Relaxed structures: LaB2O4Cl

In LaB2O4Cl, a fraction x of the Cl atoms was replaced by Br. Every composition used one cell of 16 atoms with 2 of these sites, and the atoms and the lattice relaxed.

LaB2O4Cl (P-1), relaxed in AM05 (SIESTA):
{"group": "P-1", "cell": {"a": 4.248, "b": 6.622, "c": 8.103, "alpha": 82.77, "beta": 89.38, "gamma": 72.11}, "sites": [["B", "2i", 0.1682, 0.348, 0.8524], ["B", "2i", 0.4344, 0.4394, 0.1917], ["Cl", "2i", 0.1506, 0.2011, 0.5474], ["La", "2i", 0.2127, 0.0341, 0.2223], ["O", "2i", 0.096, 0.4646, 0.1778], ["O", "2i", 0.162, 0.1513, 0.9209], ["O", "2i", 0.3655, 0.7629, 0.7915], ["O", "2i", 0.4827, 0.3708, 0.8218]]}

La2B4O8BrCl (P1), relaxed in AM05 (SIESTA):
16
Lattice="4.2497 0.0027 -0.0051 2.0395 6.3126 -0.0389 0.0927 1.1323 8.1774" pbc="T T T"
O 5.299 5.435 0.609
B 4.882 4.264 1.154
O 1.379 3.115 1.4
O 3.504 4.153 1.41
B 2.767 2.969 1.515
O 3.205 1.712 1.648
La 0.996 0.437 1.779
Cl 5.275 5.6 3.652
Br 1.097 2.028 4.438
La 5.382 6.967 6.347
O 3.18 5.709 6.448
B 3.619 4.454 6.625
O 5.008 4.317 6.744
O 2.884 3.278 6.774
B 1.501 3.159 6.99
O 1.079 1.986 7.534

LaB2O4Br (P-1), relaxed in AM05 (SIESTA):
{"group": "P-1", "cell": {"a": 4.253, "b": 6.65, "c": 8.406, "alpha": 82.55, "beta": 89.48, "gamma": 72.05}, "sites": [["B", "2i", 0.1667, 0.349, 0.8577], ["B", "2i", 0.4365, 0.4385, 0.1838], ["Br", "2i", 0.1455, 0.2143, 0.5465], ["La", "2i", 0.2145, 0.0342, 0.2137], ["O", "2i", 0.0981, 0.4637, 0.1703], ["O", "2i", 0.1616, 0.1515, 0.9219], ["O", "2i", 0.3637, 0.7635, 0.7986], ["O", "2i", 0.481, 0.3724, 0.8312]]}
